Computed properties of AuInPd (R-3m)

AuInPd was built from AuInSn (R-3m; itself made from AuIn2 by substitution) by replacing Sn by Pd.

Our DFT code relaxed the cell in PBEsol, with our DFT code's soft PAW datasets, plane waves to 420 eV, Gaussian smearing of 0.1 eV. A copy was also relaxed with the hybrid HSE06 (our DFT code) and the machine-learned potential MACE-MPA-0.

Computing times, on virtual CPUs of a shared AMD EPYC server
Method | k-points | One run
PBEsol (our DFT code) | 10×10×10 | 50 s on 1 CPU
v2-sregTM (VASP) | 10×10×10 | not given
r2SCAN (our DFT code) | 10×10×10 | 48 s on 1 CPU
HSE06 (our DFT code) | 8×8×8 | 43 s on 8 CPUs
MACE-MPA-0 | n/a | under 1 s on 1 CPU
One run is the wall time to compute the 6-atom cell from scratch, at fixed geometry with those k-points, plus any analysis of its bands, orbitals and charges, which differs between methods.

An atom moved by 1.1 Å as the cell relaxed, so its bonds may not be those that it was built with. A machine-learned potential finds that this structure, once disturbed, distorts and gains at least 110 meV per atom. HSE06 tends to make a metal's bands too wide and its moments too large, so a GGA is often nearer to measurement. The density of states is a broadened average over interpolated bands, and can be 20% or more from the value at the Fermi level itself.

The crystal is trigonal (R-3m). Its primitive cell in JSON:
{"lattice_angstrom": [[-4.4315, 0.0, 0.0], [2.2157, -3.8378, 0.0], [2.2157, 1.2792, 6.6001]], "species": ["In", "In", "Pd", "Pd", "Au", "Au"], "fractional": [[0.1468, 0.0734, 0.2201], [0.8532, 0.9266, 0.7799], [0.2803, 0.6401, 0.9204], [0.7197, 0.3599, 0.0796], [0.4232, 0.2116, 0.6347], [0.5768, 0.7884, 0.3653]]}

Formation energy (eV/atom): PBEsol gives −0.184, HSE06 gives −0.299, MACE-MPA-0 gives −0.214
Volume per atom (Å³): PBEsol gives 18.71, HSE06 gives 19.25, MACE-MPA-0 gives 19.90
Density of states at E_F (states/eV per atom): PBEsol gives 0.35, HSE06 gives 0.31
Highest phonon at Γ (cm⁻¹): PBEsol gives 179, MACE-MPA-0 gives 156

It has no band gap in PBEsol. It has none in HSE06 either.

At 0 K, PBEsol finds it unstable against strain.